Computed properties of NiRuGeSi (P1)

NiRuGeSi was built from Ru2GeSi (P21; itself made from CoSi by substitution) by making a 2 + 2 superlattice of Ru and Ni (010) planes.

PBE: plane-wave DFT (VASP), gave the structure
MACE-MPA-0: machine-learned potential, relaxed for itself

Computing times, on virtual CPUs of a shared server
Method | k-points | One run
PBE (VASP) | 5×5×5 | not given
r2SCAN (GPAW) | 5×5×5 | 4.6 min on 8 CPUs
MACE-MPA-0 | n/a | under 1 s on 1 CPU
One run is the wall time to compute the 8-atom cell from scratch, at fixed geometry with those k-points, plus any analysis of its bands, orbitals and charges, which differs between methods.

The properties listed below are for a state with no moment on Ni.

data_NiRuGeSi
_symmetry_space_group_name_H-M 'P1'
_symmetry_Int_Tables_number 1
_cell_length_a 4.695
_cell_length_b 4.708
_cell_length_c 4.731
_cell_angle_alpha 90.62
_cell_angle_beta 90.97
_cell_angle_gamma 90.11
loop_
_atom_site_label
_atom_site_fract_x
_atom_site_fract_y
_atom_site_fract_z
Si1 0.5925 0.6639 0.8435
Si2 0.4245 0.1521 0.1575
Ge1 0.0852 0.348 0.6599
Ge2 0.9034 0.8427 0.3412
Ni1 0.8794 0.357 0.1288
Ru1 0.4045 0.6218 0.3564
Ni2 0.6029 0.1424 0.6501
Ru2 0.1076 0.8721 0.8626

Property | PBE | MACE-MPA-0
Formation energy (eV/atom) | −0.413 | −0.411
Volume per atom (Å³) | 13.07 | 12.92
Bulk modulus (GPa) | n/a | 172

It has no band gap in PBE.

At 0 K, MACE-MPA-0 finds no imaginary vibration in a supercell of 64 atoms.